Crystal record: BaPtAgAs2 (I-4m2)

This crystal was derived from BaPdAgAs2 (I-4m2; itself made from BaPd2As2 by substitution) by replacing Pd by Pt.

How was it computed?
The geometry is from PBE (Quantum ESPRESSO, 60 Ry cutoff) under symmetry constraints. Values from the machine-learned potential PET-OMat-S follow a separate relaxation.

Computing times, on virtual CPUs of a shared server
Method | k-points | One run
PBE (Quantum ESPRESSO) | 8×8×8 | 2.1 min on 4 CPUs
r2SCAN (GPAW) | 8×8×8 | not given
PET-OMat-S | n/a | under 1 s on 1 CPU
One run is the wall time to compute the 5-atom cell from scratch, at fixed geometry with those k-points, plus any analysis of its bands, orbitals and charges, which differs between methods.

The density of states is a broadened average over interpolated bands, and can be 20% or more from the value at the Fermi level itself.

Where are the atoms?
The crystal is tetragonal (I-4m2). Its primitive cell in JSON:
{"lattice_angstrom": [[0.0, -4.559, 0.0], [-4.559, 0.0, 0.0], [2.2795, -2.2795, -5.4379]], "species": ["As", "As", "Pt", "Ag", "Ba"], "fractional": [[0.6248, 0.3752, 0.7504], [0.3752, 0.6248, 0.2496], [0.75, 0.75, 0.5], [0.25, 0.25, 0.5], [0.0, 0.0, 0.0]]}

What is known of its stability?
At 0 K, PET-OMat-S finds a vibration that is very soft or unstable.

What does the calculation predict?
Property | PBE | PET-OMat-S
Formation energy (eV/atom) | −0.572 | −0.560
Volume per atom (Å³) | 22.61 | 22.72
Density of states at E_F (states/eV per atom) | 0.33 | n/a

It has no band gap in PBE, and the states at the Fermi level are mainly Pt d and As p.